Relaxed structures: CoNi2Si6

One point defect at a time was put into CoNi2Si6: Si vacancy (next to 1 Co and 3 Ni); Ni-on-Si antisite (next to 1 Co and 3 Ni); Si-on-Ni antisite. The perfect cell has 36 atoms. Its lattice was held, and the atoms relaxed.

A neutral Si vacancy (next to 1 Co and 3 Ni) in CoNi2Si6 (P-3m1), 36-atom cell, relaxed in PBEsol (VASP):
{"group": "P3m1", "cell": {"a": 7.53, "c": 9.329}, "sites": [["Co", "1a", 0, 0, 0.5091], ["Co", "3d", 0.5002, 0.0003, 0.4995], ["Ni", "1b", "1/3", "2/3", 0.8309], ["Ni", "1c", "2/3", "1/3", 0.1674], ["Ni", "3d", 0.1697, 0.3393, 0.1638], ["Ni", "3d", 0.3359, 0.1679, 0.835], ["Si", "1a", 0, 0, 0.7475], ["Si", "1b", "1/3", "2/3", 0.0813], ["Si", "1b", "1/3", "2/3", 0.5739], ["Si", "1c", "2/3", "1/3", 0.4204], ["Si", "1c", "2/3", "1/3", 0.9216], ["Si", "3d", 0.0003, 0.5001, 0.2552], ["Si", "3d", 0.1625, 0.3251, 0.4161], ["Si", "3d", 0.166, 0.332, 0.9167], ["Si", "3d", 0.3282, 0.1641, 0.0885], ["Si", "3d", 0.3333, 0.1667, 0.5793], ["Si", "3d", 0.5005, 0.001, 0.7431]]}

A neutral Ni-on-Si antisite (next to 1 Co and 3 Ni) in CoNi2Si6 (P-3m1), 36-atom cell, relaxed in PBEsol (VASP):
{"group": "P3m1", "cell": {"a": 7.53, "c": 9.329}, "sites": [["Co", "1a", 0, 0, 0.5169], ["Co", "3d", 0.5006, 0.0011, 0.4979], ["Ni", "1a", 0, 0, 0.2553], ["Ni", "1b", "1/3", "2/3", 0.8263], ["Ni", "1c", "2/3", "1/3", 0.1691], ["Ni", "3d", 0.1738, 0.3476, 0.1601], ["Ni", "3d", 0.336, 0.168, 0.8384], ["Si", "1a", 0, 0, 0.7525], ["Si", "1b", "1/3", "2/3", 0.0763], ["Si", "1b", "1/3", "2/3", 0.5711], ["Si", "1c", "2/3", "1/3", 0.4202], ["Si", "1c", "2/3", "1/3", 0.9241], ["Si", "3d", 0.1593, 0.3187, 0.4126], ["Si", "3d", 0.1676, 0.3352, 0.9139], ["Si", "3d", 0.3222, 0.1611, 0.0933], ["Si", "3d", 0.3348, 0.1674, 0.5822], ["Si", "3d", 0.5001, 0.0001, 0.2548], ["Si", "3d", 0.5007, 0.0014, 0.7428]]}
